TaHfMoRh (P4mm)

TaHfMoRh was derived from TaNbMoRh (P4mm) by replacing Nb by Hf.

Structure relaxed by r2SCAN in our DFT code. Relaxed separately: the hybrid HSE06 (our DFT code).

Computing times, on virtual CPUs of a shared AMD EPYC server
Method | k-points | One run
r2SCAN (our DFT code) | 12×12×6 | 78 s on 1 CPU
SCAN (VASP) | 12×12×6 | not given
HSEsol (our DFT code) | 10×10×5 | 61 s on 4 CPUs
HSE06 (our DFT code) | 10×10×5 | 69 s on 4 CPUs
One run is the wall time to compute the 4-atom cell from scratch, at fixed geometry with those k-points, plus any analysis of its bands, orbitals and charges, which differs between methods.

The plasma energy is the unscreened one, from the bands' slopes on the Fermi surface, which was sampled on a fine grid of its own, and not on the k-mesh. It is not the plasmon's energy, which is shifted by transitions between bands. Among metals that have been measured, Drude fits to optical data mostly come within 10% of such values for simple and noble metals. They are up to about 40% lower for transition metals and their compounds, and lower still for strongly correlated ones. The mean over directions is a root mean square, and can be far from the value in any one direction: here the values in the basal plane and along c differ by a factor of up to 1.5. Spin-orbit coupling can matter with Hf and Ta: in tests on metals with 5d elements, it lowered the plasma energy by 5% typically and 17% at most. The resistivity is only the part that phonons cause in a perfect, ordered crystal, by the Boltzmann equation with harmonic phonons and no thermal expansion. In tests, half of 74 compounds measured 1.1 to 2 times r2SCAN's value, or 1.2 to 2.1 times PBEsol's, in part from their defects. A quarter measured more, carbides often several times as much, and a few about a third less than was computed. Spin-orbit coupling is left out, and can matter with Hf or Ta: in tests with Ta, W, Re, Ir and Pt, leaving it out put the resistivity 4 to 36% low. The mean over directions is the inverse of the mean conductivity, and is near a polycrystal's value. HSE06 tends to make a metal's bands too wide and its moments too large, so a GGA is often nearer to measurement.

The crystal is tetragonal (P4mm). Its primitive cell in extended XYZ format, in Å:
4
Lattice="3.2412 0 0 0 3.2412 0 0 0 6.4369" pbc="T T T"
Hf 0 0 3.189
Mo 1.621 1.621 1.511
Rh 1.621 1.621 4.83
Ta 0 0 0.022

Property | Method and value
Formation energy (eV/atom) | r2SCAN gives −0.479, HSE06 gives −0.552
Volume per atom (Å³) | r2SCAN gives 16.91, HSE06 gives 16.87
Resistivity from phonons at 300 K (mean over directions), in μΩ cm | r2SCAN gives 18.2
Drude plasma energy (mean over directions), in eV | r2SCAN gives 3.62

It has no band gap in r2SCAN. It has none in HSEsol or HSE06 either.

At 0 K, r2SCAN finds no imaginary vibration in a supercell of 128 atoms.